Relaxed structures: HfZr3O8

One point defect at a time was put into HfZr3O8: O vacancy (site 1 of 6); O vacancy (site 5 of 6); O vacancy (site 6 of 6). The perfect cell has 24 atoms. Its lattice was held, and the atoms relaxed.

A neutral O vacancy (site 1 of 6) in HfZr3O8 (Pmm2), 24-atom cell, relaxed in PBEsol (VASP):
23
Lattice="-3.5785 0 -5.1648 3.5785 0 -5.1648 0 -7.1554 0" pbc="T T T"
Zr 0.013 -1.771 -10.308
O 0.027 -3.614 -8.786
O -0.042 -0.016 -8.78
Zr 1.789 -3.447 -7.669
O -1.789 -5.387 -6.728
O 1.789 -5.324 -6.739
O -1.789 -1.746 -6.682
O 0.028 -3.54 -6.207
O 0.137 -0.024 -6.226
Zr 0.014 -5.369 -5.179
Zr 3.565 -5.369 -5.179
Zr -0.013 -1.771 -5.143
O -1.789 -5.556 -4.198
O 1.789 -1.839 -4.156
O 1.789 -5.353 -4.119
O -1.789 -1.757 -4.006
O -0.027 -3.614 -3.621
O 0.042 -0.016 -3.616
Hf 1.789 -7.151 -2.604
Hf -1.789 -7.121 -2.587
Zr 1.789 -3.574 -2.612
O -0.137 -0.024 -1.061
O -0.028 -3.54 -1.043
